Relaxed structures: SrIrNiZn

Films of SrIrNiZn with (11-20) faces were cut to different thicknesses. Each has the bulk's composition, and bare surfaces. The in-plane lattice was held at the bulk's, and all atoms relaxed.

The (11-20) surface of SrIrNiZn (R3m), 4.2 Å film, relaxed in r2SCAN:
8
Lattice="7.1496 -0.0372 0 -2.1138 5.3617 0 0 0 15.1065" pbc="T T F"
Zn 4.771 0.703 6.216
Ni 0.268 4.666 6.543
Sr 2.377 2.639 6.702
Ir -1.031 2.766 6.802
Ir 3.6 0.067 8.305
Sr 4.895 5.301 8.405
Ni 4.9 1.967 8.564
Zn 0.139 3.402 8.891

The (11-20) surface of SrIrNiZn (R3m), 4.2 Å film, relaxed in PBEsol:
8
Lattice="7.0798 0.0006 0 -2.0651 5.3015 0 0 0 15.1065" pbc="T T F"
Zn 4.719 0.707 6.213
Ni 0.291 4.636 6.546
Sr 2.375 2.633 6.737
Ir -1.006 2.732 6.785
Ir 3.566 0.082 8.322
Sr 4.882 5.284 8.37
Ni 4.863 1.986 8.561
Zn 0.147 3.357 8.894

The (11-20) surface of SrIrNiZn (R3m), 6.3 Å film, relaxed in r2SCAN:
12
Lattice="7.1496 -0.0372 0 -2.1138 5.3617 0 0 0 17.2131" pbc="T T F"
Zn 4.711 0.66 6.392
Sr 2.363 2.604 6.422
Ir -1.081 2.783 6.6
Ni 0.383 4.721 6.639
Ir 3.536 0.147 8.607
Ni 4.893 2.049 8.607
Zn 0.149 3.265 8.607
Sr 4.975 5.29 8.607
Ir -1.081 2.783 10.613
Ni 0.383 4.721 10.574
Zn 4.711 0.66 10.822
Sr 2.363 2.604 10.791

The (11-20) surface of SrIrNiZn (R3m), 6.3 Å film, relaxed in PBEsol:
12
Lattice="7.0798 0.0006 0 -2.0651 5.3015 0 0 0 17.2131" pbc="T T F"
Zn 4.686 0.662 6.393
Sr 2.384 2.609 6.473
Ir 5.983 2.781 6.604
Ni 0.389 4.685 6.643
Ir 3.521 0.133 8.607
Ni 4.845 2.053 8.607
Zn 0.166 3.21 8.607
Sr 4.958 5.261 8.607
Ir 5.983 2.781 10.609
Ni 0.389 4.685 10.57
Sr 2.384 2.609 10.74
Zn 4.686 0.662 10.82

The (11-20) surface of SrIrNiZn (R3m), 8.4 Å film, relaxed in r2SCAN:
16
Lattice="7.1496 -0.0372 0 -2.1138 5.3617 0 0 0 19.3196" pbc="T T F"
Zn 4.676 0.693 6.373
Sr 2.381 2.64 6.519
Ir -1.046 2.748 6.637
Ni 0.352 4.678 6.564
Sr 5.011 5.306 8.394
Ir 3.47 0.108 8.506
Ni 4.981 2.034 8.632
Zn 0.094 3.303 8.717
Zn 4.726 0.604 10.602
Ni 0.35 4.734 10.688
Ir 5.988 2.77 10.814
Sr 2.493 2.644 10.926
Ir 3.585 0.049 12.683
Ni 4.983 1.979 12.756
Sr 4.899 5.303 12.801
Zn 0.044 3.393 12.947

The (11-20) surface of SrIrNiZn (R3m), 8.4 Å film, relaxed in PBEsol:
16
Lattice="7.0798 0.0006 0 -2.0651 5.3015 0 0 0 19.3196" pbc="T T F"
Zn 4.645 0.691 6.38
Sr 2.384 2.632 6.564
Ir -1.029 2.717 6.645
Ni 0.364 4.644 6.567
Sr 4.995 5.288 8.405
Ir 3.423 0.136 8.514
Ni 4.929 2.053 8.636
Zn 0.126 3.257 8.72
Zn 4.698 0.607 10.6
Ni 0.356 4.703 10.683
Ir 5.93 2.787 10.805
Sr 2.487 2.637 10.914
Ir 3.544 0.067 12.674
Ni 4.936 1.993 12.752
Sr 4.891 5.283 12.755
Zn 0.073 3.341 12.94
